Relaxed structures: ZnMo2O7

The amount of W in ZnMo2O7 was varied, by putting it in place of one Mo atom (site 1 of 2) in cells of 40 and 20 atoms. In each cell the atoms and the lattice relaxed.

ZnMo2O7 (P21), relaxed in PBEsol (doubtful):
{"group": "P2_1", "cell": {"a": 5.917, "b": 8.537, "c": 7.995, "beta": 98.02}, "sites": [["Mo", "2a", 0.3494, 0.9719, 0.8829], ["Mo", "2a", 0.4024, 0.0971, 0.3315], ["O", "2a", 0.0824, 0.0391, 0.7837], ["O", "2a", 0.2531, 0.9704, 0.4373], ["O", "2a", 0.2627, 0.2775, 0.3477], ["O", "2a", 0.3186, 0.5922, 0.555], ["O", "2a", 0.3701, 0.0038, 0.1131], ["O", "2a", 0.3831, 0.776, 0.8454], ["O", "2a", 0.4313, 0.571, 0.1991], ["Zn", "2a", 0.2066, 0.4993, 0.3439]]}

ZnMo2O7 (P21), relaxed in HSE06:
{"group": "P2_1", "cell": {"a": 5.995, "b": 8.968, "c": 8.162, "beta": 99.72}, "sites": [["Mo", "2a", 0.3159, 0.9772, 0.8809], ["Mo", "2a", 0.3634, 0.0913, 0.325], ["O", "2a", 0.0535, 0.0413, 0.7781], ["O", "2a", 0.1877, 0.983, 0.4118], ["O", "2a", 0.2697, 0.2745, 0.3348], ["O", "2a", 0.3312, 0.791, 0.8609], ["O", "2a", 0.3485, 0.0249, 0.1054], ["O", "2a", 0.3661, 0.5686, 0.5576], ["O", "2a", 0.4665, 0.5562, 0.207], ["Zn", "2a", 0.2394, 0.4903, 0.3424]]}

ZnMo2O7 (P21), relaxed in HISS+SOC:
{"group": "P2_1", "cell": {"a": 5.953, "b": 8.669, "c": 8.075, "beta": 98.72}, "sites": [["Mo", "2a", 0.3337, 0.9767, 0.8742], ["Mo", "2a", 0.3824, 0.0928, 0.3212], ["O", "2a", 0.0708, 0.0392, 0.7731], ["O", "2a", 0.22, 0.9727, 0.4115], ["O", "2a", 0.2675, 0.2747, 0.3389], ["O", "2a", 0.3464, 0.5752, 0.5644], ["O", "2a", 0.3581, 0.0205, 0.0995], ["O", "2a", 0.3606, 0.7857, 0.8493], ["O", "2a", 0.4505, 0.5653, 0.2112], ["Zn", "2a", 0.2212, 0.4955, 0.3498]]}

W substituting for Mo (site 1 of 2) in ZnMo2O7 (P21), 12.5% W, relaxed in PBEsol:
40
Lattice="4.6564 -0.0017 8.0121 -5.9278 8.5397 -0.1128 -5.9134 -8.5299 -0.1171" pbc="T T T"
O -9.781 0.031 0.711
Mo -8.135 -4.505 0.766
O -3.877 0.029 0.818
Mo -8.147 4.032 0.771
O -8.41 2.357 1.056
O -2.473 2.351 1.172
O -3.614 -3.656 1.513
O -3.623 4.871 1.508
O -6.679 -3.936 1.581
O -6.689 4.588 1.586
Mo -3.948 0.829 2.547
Mo -3.938 -7.685 2.553
Zn -5.134 -4.259 2.629
Zn -5.134 4.256 2.622
O -4.798 -6.155 2.67
O -4.803 2.364 2.664
O -4.956 -0.256 3.374
O -8.364 0.821 3.372
O 0.966 -0.245 3.486
O -2.437 0.792 3.465
O -4.748 -3.461 4.305
O -4.749 5.051 4.304
O -2.236 -4.509 4.42
O -2.224 4.019 4.423
Zn -7.974 0.006 5.045
O -2.378 -1.888 5.106
O -2.402 6.645 5.105
Mo -3.244 -3.417 5.238
Zn -2.047 0.006 5.15
Mo -3.244 5.103 5.233
O -6.422 0.321 6.081
O -0.497 0.339 6.192
O -3.552 0.623 6.269
O 2.357 0.605 6.394
O -4.688 -1.931 6.61
O 1.195 -1.912 6.714
W -4.955 -0.24 6.905
O -3.306 -4.236 6.963
Mo 0.952 -0.239 7.011
O -3.324 4.314 6.968

W substituting for Mo (site 1 of 2) in ZnMo2O7 (P21), 12.5% W, relaxed in HSE06:
40
Lattice="4.5884 0.0022 8.0665 -5.9913 8.8475 -0.0221 -6.0392 -8.8804 0.0011" pbc="T T T"
O -10.032 0.183 0.805
O -4.032 0.189 0.803
Mo -8.133 -4.649 0.983
Mo -8.121 4.213 0.973
O -8.264 2.544 1.152
O -2.217 2.561 1.15
O -3.549 -3.901 1.69
O -3.525 4.946 1.674
O -6.705 -4.071 1.816
O -6.684 4.78 1.796
Mo -4.262 -8.057 2.605
Mo -4.251 0.776 2.574
O -4.873 -6.429 2.697
O -4.869 2.404 2.66
Zn -5.077 4.338 2.746
Zn -5.102 -4.49 2.778
O -5.406 -0.221 3.265
O 0.614 -0.17 3.284
O -8.806 0.591 3.542
O -2.794 0.595 3.526
O -4.674 -3.794 4.516
O -4.638 5.01 4.495
O -2.081 -4.623 4.786
O -2.032 4.195 4.781
Zn -8.372 -0.124 5.279
Zn -2.354 -0.067 5.279
O -2.57 -2.001 5.376
O -2.566 6.825 5.351
Mo -3.222 -3.614 5.48
Mo -3.188 5.2 5.457
O -6.772 0.306 6.229
O -0.75 0.377 6.234
O -3.9 0.546 6.352
O 2.105 0.517 6.371
O -5.123 -1.913 6.89
O 0.804 -1.874 6.877
W -5.312 -0.223 7.068
Mo 0.678 -0.206 7.06
O -3.413 -4.24 7.246
O -3.411 4.619 7.232

W substituting for Mo (site 1 of 2) in ZnMo2O7 (P21), 12.5% W, relaxed in HISS+SOC:
40
Lattice="4.6335 -0.0002 8.0426 -5.9571 8.6055 -0.0776 -5.9705 -8.6147 -0.0691" pbc="T T T"
O -9.88 0.139 0.675
O -3.936 0.14 0.748
Mo -8.147 -4.521 0.902
Mo -8.152 4.085 0.903
O -8.373 2.43 1.121
O -2.379 2.438 1.179
O -3.578 -3.727 1.638
O -3.573 4.872 1.628
O -6.713 -3.977 1.724
O -6.711 4.617 1.714
Mo -4.062 -7.785 2.524
Mo -4.068 0.795 2.512
O -4.818 2.354 2.64
O -4.81 -6.229 2.662
Zn -5.135 -4.313 2.733
Zn -5.122 4.266 2.71
O -5.127 -0.262 3.236
O 0.837 -0.227 3.295
O -8.568 0.679 3.394
O -2.601 0.675 3.442
O -4.708 -3.598 4.445
O -4.686 4.957 4.435
O -2.202 -4.536 4.678
O -2.158 4.035 4.673
Zn -8.135 -0.051 5.105
O -2.472 -1.924 5.239
Zn -2.163 -0.013 5.169
O -2.487 6.653 5.238
Mo -3.252 -3.467 5.396
Mo -3.228 5.091 5.379
O -6.553 0.286 6.099
O -0.582 0.342 6.172
O -3.709 0.598 6.25
O 2.245 0.562 6.338
O -4.838 -1.901 6.707
O 1.041 -1.869 6.773
W -5.092 -0.224 6.925
Mo 0.847 -0.213 6.991
O -3.371 4.444 7.148
O -3.356 -4.162 7.154

W substituting for Mo (site 1 of 2) in ZnMo2O7 (P21), 25% W, relaxed in PBEsol (doubtful):
20
Lattice="-5.9256 0.0064 -0.1168 1.2629 -0.0039 -7.9047 0.0092 -8.5324 -0.0024" pbc="T T T"
O -2.597 -8.51 -7.089
Mo -0.958 -4.514 -7.02
O -1.224 -6.19 -6.738
O -2.353 -3.662 -6.391
O 0.502 -3.961 -6.203
Mo -2.666 -7.688 -5.357
Zn -3.871 -4.266 -5.276
O -3.53 -6.161 -5.23
O -3.68 -0.249 -4.537
O -1.161 -7.724 -4.432
O -3.494 -3.469 -3.597
O -0.983 -4.515 -3.467
Zn -0.777 -8.53 -2.752
O -1.129 -1.889 -2.807
Mo -1.993 -3.418 -2.659
O -5.15 -8.212 -1.832
O -2.282 -7.913 -1.634
O -3.43 -1.933 -1.295
W -3.697 -0.242 -0.999
O -2.049 -4.23 -0.928

W substituting for Mo (site 1 of 2) in ZnMo2O7 (P21), 25% W, relaxed in HSE06:
20
Lattice="-6.0082 -0.0248 -0.0322 1.3963 0.0225 -8.0529 -0.0363 -8.7911 0.0187" pbc="T T T"
O -2.64 -8.597 -7.247
Mo -0.758 -4.577 -7.053
O -0.91 -6.247 -6.869
O -2.18 -3.838 -6.369
O 0.674 -4.011 -6.221
Mo -2.837 -7.987 -5.466
O -3.487 -6.375 -5.362
Zn -3.731 -4.438 -5.282
O -3.936 -0.211 -4.791
O -1.378 -8.161 -4.52
O -3.301 -3.755 -3.539
O -0.728 -4.623 -3.27
Zn -0.903 -0.062 -2.794
O -1.156 -1.991 -2.713
Mo -1.846 -3.587 -2.578
O -5.35 -8.464 -1.844
O -2.482 -8.231 -1.7
O -3.67 -1.904 -1.216
W -3.861 -0.215 -1.02
O -2.017 -4.208 -0.803

W substituting for Mo (site 1 of 2) in ZnMo2O7 (P21), 25% W, relaxed in HISS+SOC:
20
Lattice="-5.9577 -0.0071 -0.0854 1.3131 0.009 -7.9809 -0.0105 -8.5785 0.0083" pbc="T T T"
O -2.611 -8.424 -7.257
Mo -0.893 -4.492 -6.985
O -1.122 -6.15 -6.78
O -2.281 -3.701 -6.332
O 0.542 -3.969 -6.155
Mo -2.727 -7.755 -5.477
O -3.502 -6.215 -5.313
Zn -3.83 -4.301 -5.234
O -3.768 -0.255 -4.786
O -1.269 -7.89 -4.54
O -3.399 -3.603 -3.518
O -0.902 -4.551 -3.257
O -1.153 -1.931 -2.758
Zn -0.822 -0.022 -2.829
Mo -1.947 -3.461 -2.563
O -5.209 -8.278 -1.906
O -2.369 -7.982 -1.732
O -3.502 -1.896 -1.29
W -3.75 -0.217 -1.074
O -2.04 -4.136 -0.789
